Relaxed structures: SbSI

In SbSI, one Sb atom in 8 was replaced by Si, Ge or Sn. All runs used one cell of 24 atoms, in which the atoms and the lattice relaxed.

SbSI (Pnma), relaxed in rev-vdW-DF2 (VASP):
{"group": "Pnma", "cell": {"a": 8.53, "b": 4.087, "c": 10.219}, "sites": [["I", "4c", 0.0107, 0.25, 0.3286], ["S", "4c", 0.1574, 0.75, 0.0474], ["Sb", "4c", 0.1232, 0.25, 0.8763]]}

Si substituting for Sb in SbSI (Pnma), 1 in 8, spin-polarized, relaxed in r2SCAN+D3(BJ) (VASP):
24
Lattice="0 0 8.1301 8.6646 -0.0445 0 -0.0545 10.2757 0" pbc="T T T"
S 7.354 0.38 1.097
Sb 0.996 1.309 1.097
Si 5.044 4.376 1.097
S 2.91 4.659 1.097
I 0.112 6.928 1.097
I 4.303 8.558 1.097
S 5.612 5.509 2.888
I 4.29 1.771 3.127
I 8.548 3.273 3.113
Sb 3.297 6.407 3.129
Sb 7.659 8.941 3.126
S 1.316 9.821 3.15
S 7.36 0.393 5.162
Sb 1.035 1.276 5.162
Sb 5.226 3.568 5.162
S 2.999 4.666 5.162
I 0.043 6.861 5.162
I 4.491 8.356 5.162
I 4.29 1.771 7.197
I 8.548 3.273 7.21
Sb 3.297 6.407 7.194
Sb 7.659 8.941 7.197
S 1.316 9.821 7.173
S 5.612 5.509 7.435

Si substituting for Sb in SbSI (Pnma), 1 in 8, spin-polarized, relaxed in rev-vdW-DF2 (VASP):
24
Lattice="0 0 8.1004 8.5375 -0.0708 0 -0.085 10.2372 0" pbc="T T T"
S 7.219 0.391 1.093
Sb 1.052 1.292 1.093
Si 4.953 4.208 1.093
S 2.792 4.582 1.093
I 0.097 6.869 1.093
I 4.254 8.517 1.093
S 5.524 5.472 2.876
I 4.24 1.771 3.089
I 8.39 3.261 3.109
Sb 3.156 6.357 3.11
Sb 7.469 8.89 3.114
S 1.311 9.762 3.132
S 7.229 0.402 5.143
Sb 1.08 1.302 5.143
Sb 5.243 3.662 5.143
S 2.904 4.6 5.143
I 0.033 6.806 5.143
I 4.395 8.34 5.143
I 4.24 1.771 7.197
I 8.39 3.261 7.176
Sb 3.156 6.357 7.176
Sb 7.469 8.89 7.172
S 1.311 9.762 7.154
S 5.524 5.472 7.41

Ge substituting for Sb in SbSI (Pnma), 1 in 8, spin-polarized, relaxed in r2SCAN+D3(BJ) (VASP):
24
Lattice="0 0 8.093 8.6693 -0.0709 0 -0.0875 10.272 0" pbc="T T T"
S 7.358 0.36 1.092
Sb 1 1.31 1.092
Ge 5.015 4.063 1.092
S 2.814 4.664 1.092
I 0.078 6.921 1.092
I 4.323 8.498 1.092
S 5.594 5.49 2.948
I 4.311 1.787 3.087
I 8.516 3.263 3.107
Sb 3.27 6.373 3.104
Sb 7.636 8.911 3.113
S 1.292 9.835 3.127
S 7.362 0.371 5.138
Sb 1.017 1.306 5.138
Sb 5.282 3.732 5.138
S 2.973 4.634 5.138
I 0.042 6.873 5.138
I 4.481 8.361 5.138
S 1.292 9.835 7.149
I 4.311 1.787 7.189
I 8.516 3.263 7.169
Sb 3.27 6.373 7.172
Sb 7.636 8.911 7.163
S 5.594 5.49 7.328

Ge substituting for Sb in SbSI (Pnma), 1 in 8, spin-polarized, relaxed in rev-vdW-DF2 (VASP):
24
Lattice="0 0 8.0774 8.554 -0.075 0 -0.0915 10.2314 0" pbc="T T T"
S 7.23 0.4 1.09
Sb 1.055 1.294 1.09
Ge 5.005 3.943 1.09
S 2.759 4.598 1.09
I 0.064 6.868 1.09
I 4.297 8.455 1.09
S 5.547 5.508 2.994
I 4.247 1.733 3.083
I 8.385 3.279 3.103
Sb 3.157 6.325 3.098
Sb 7.468 8.888 3.106
S 1.302 9.768 3.115
S 7.238 0.409 5.128
Sb 1.063 1.319 5.128
Sb 5.299 3.802 5.128
S 2.896 4.567 5.128
I 0.046 6.829 5.128
I 4.388 8.389 5.128
S 1.302 9.768 7.142
I 4.247 1.733 7.173
I 8.385 3.279 7.153
Sb 3.157 6.325 7.158
Sb 7.468 8.888 7.151
S 5.547 5.508 7.263

Sn substituting for Sb in SbSI (Pnma), 1 in 8, spin-polarized, relaxed in r2SCAN+D3(BJ) (VASP):
24
Lattice="0 0 8.122 8.6628 -0.0683 0 -0.0834 10.3056 0" pbc="T T T"
S 7.335 0.364 1.096
Sb 0.995 1.291 1.096
Sn 5.195 3.832 1.096
S 2.845 4.707 1.096
I 0.043 6.963 1.096
I 4.352 8.462 1.096
I 4.28 1.744 3.11
I 8.51 3.284 3.122
S 5.622 5.576 3.115
Sb 3.264 6.382 3.115
Sb 7.605 8.949 3.128
S 1.272 9.874 3.129
S 7.336 0.376 5.157
Sb 0.989 1.307 5.157
Sb 5.323 3.879 5.157
S 2.963 4.636 5.157
I 0.066 6.941 5.157
I 4.403 8.473 5.157
I 4.28 1.744 7.203
I 8.51 3.284 7.191
S 5.622 5.576 7.198
Sb 3.264 6.382 7.198
Sb 7.605 8.949 7.185
S 1.272 9.874 7.184

Sn substituting for Sb in SbSI (Pnma), 1 in 8, spin-polarized, relaxed in rev-vdW-DF2 (VASP):
24
Lattice="0 0 8.1259 8.5465 -0.057 0 -0.0692 10.2579 0" pbc="T T T"
S 7.211 0.417 1.096
Sb 1.05 1.277 1.096
Sn 5.233 3.818 1.096
S 2.801 4.644 1.096
I 0.032 6.909 1.096
I 4.325 8.439 1.096
I 4.218 1.698 3.122
I 8.398 3.307 3.124
S 5.58 5.61 3.148
Sb 3.161 6.341 3.114
Sb 7.446 8.933 3.129
S 1.295 9.788 3.128
S 7.215 0.43 5.159
Sb 1.05 1.29 5.159
Sb 5.31 3.879 5.159
S 2.89 4.581 5.159
I 0.077 6.89 5.159
I 4.338 8.482 5.159
I 4.218 1.698 7.196
I 8.398 3.307 7.194
S 5.58 5.61 7.17
Sb 3.161 6.341 7.204
Sb 7.446 8.933 7.189
S 1.295 9.788 7.19
